Relaxed structures: LiAg7O4

In LiAg7O4, every Ag atom was replaced by Na, Cu or Au. Each began in the structure of LiAg7O4, and the atoms and the lattice relaxed within its symmetry.

LiCu7O4 (C2/m), relaxed in PBEsol (VASP):
{"group": "C2/m", "cell": {"a": 5.972, "b": 5.982, "c": 8.417, "beta": 91.22}, "sites": [["Cu", "2a", 0, 0, 0], ["Cu", "2b", 0, 0.5, 0], ["Cu", "2d", 0, 0.5, 0.5], ["Cu", "8j", 0.2495, 0.24, 0.2444], ["Li", "2c", 0, 0, 0.5], ["O", "4i", 0.245, 0, 0.378], ["O", "4i", 0.2461, 0, 0.8721]]}

LiAu7O4 (C2/m), relaxed in PBEsol (VASP) (doubtful):
{"group": "C2/m", "cell": {"a": 6.426, "b": 6.624, "c": 9.292, "beta": 92.28}, "sites": [["Au", "2a", 0, 0, 0], ["Au", "2b", 0, 0.5, 0], ["Au", "2d", 0, 0.5, 0.5], ["Au", "8j", 0.241, 0.2456, 0.7421], ["Li", "2c", 0, 0, 0.5], ["O", "4i", 0.2382, 0, 0.6141], ["O", "4i", 0.2428, 0.5, 0.8663]]}

LiNa7O4 (C2/m), held on the lattice of LiAg7O4, relaxed in PBEsol (VASP):
{"group": "C2/m", "cell": {"a": 6.384, "b": 6.795, "c": 9.134, "beta": 90.83}, "sites": [["Li", "2c", 0, 0, 0.5], ["Na", "2a", 0, 0, 0], ["Na", "2b", 0, 0.5, 0], ["Na", "2d", 0, 0.5, 0.5], ["Na", "8j", 0.067, 0.244, 0.7343], ["O", "4i", 0.2023, 0, 0.3619], ["O", "4i", 0.23, 0.5, 0.1689]]}
